Relaxed structures: GeSi2O6

One point defect at a time was put into GeSi2O6: O vacancy (site 1 of 3); Ge vacancy. The perfect cell has 36 atoms. Its lattice was held, and the atoms relaxed.

A neutral O vacancy (site 1 of 3) in GeSi2O6 (C2), 36-atom cell, relaxed in PBEsol (GPAW):
35
Lattice="0.031 4.9218 5.5219 0.031 -4.9218 5.5219 8.6568 0 0.0489" pbc="T T T"
O 3.898 1.002 1.625
O 5.571 -1.19 2.204
O 1.31 1.285 2.198
Ge 0.053 2.367 2.761
Ge 4.586 0.084 3.018
O 7.378 1.334 3.349
O 3.24 -0.97 3.551
O 0.604 -1.551 3.976
O 0.557 3.385 4.107
Si 6.241 1.259 4.521
Si 6.339 -3.692 4.62
Si 2.033 -1.07 4.638
Si 2.042 3.81 4.672
O 6.196 -2.2 5.25
O 5.934 2.709 5.218
O 1.997 -4.532 5.291
O 1.701 0.412 5.256
O 6.709 0.285 5.744
O 6.834 -4.709 5.791
O 2.505 -2.038 5.878
O 2.539 2.824 5.88
Si 6.69 -1.197 6.431
Si 6.582 3.655 6.431
Si 2.469 -3.544 6.519
Si 2.352 1.312 6.45
O 3.83 0.721 6.862
O 8.061 3.081 6.882
O 8.189 -1.563 6.977
O 5.666 -1.26 7.711
O 1.406 1.261 7.783
Ge 4.361 -0.217 8.259
Ge 0.047 2.272 8.26
O 3.106 -1.254 8.918
O 7.466 1.191 8.926
O 4.893 0.831 9.562
